Trigonal ZrTa2B3 from first principles

This crystal was modelled from ZrTa2C3 (P-3m1; itself made from TaC by substitution) by replacing C by B.

How was it computed?
PBEsol: plane-wave DFT (GPAW), gave the structure
MACE-MPA-0: machine-learned potential, relaxed for itself

Computing times, on virtual CPUs of a shared server
Method | k-points | One run
PBEsol (GPAW) | 14×14×5 | 2.8 min on 2 CPUs
MACE-MPA-0 | n/a | under 1 s on 1 CPU
One run is the wall time to compute the 6-atom cell from scratch, at fixed geometry with those k-points, plus any analysis of its bands, orbitals and charges, which differs between methods.

The density of states is a broadened average over interpolated bands, and can be 20% or more from the value at the Fermi level itself.

Where are the atoms?
data_ZrTa2B3
_symmetry_space_group_name_H-M 'P-3m1'
_symmetry_Int_Tables_number 164
_cell_length_a 3.286
_cell_length_b 3.286
_cell_length_c 8.087
_cell_angle_alpha 90
_cell_angle_beta 90
_cell_angle_gamma 120
loop_
_atom_site_label
_atom_site_fract_x
_atom_site_fract_y
_atom_site_fract_z
B1 0.6667 0.3333 0.3203
B2 0 0 0
Zr1 0 0 0.5
Ta1 0.3333 0.6667 0.1616

What does the calculation predict?
Formation energy (eV/atom): PBEsol gives −0.607, MACE-MPA-0 gives −0.582
Volume per atom (Å³): PBEsol gives 12.60, MACE-MPA-0 gives 12.90
Bulk modulus (GPa): MACE-MPA-0 gives 241
Density of states at E_F (states/eV per atom): PBEsol gives 0.26

It has no band gap in PBEsol, and the states at the Fermi level are mainly Ta d and Zr d.

What is known of its stability?
At 0 K, MACE-MPA-0 finds no imaginary vibration in a supercell of 24 atoms.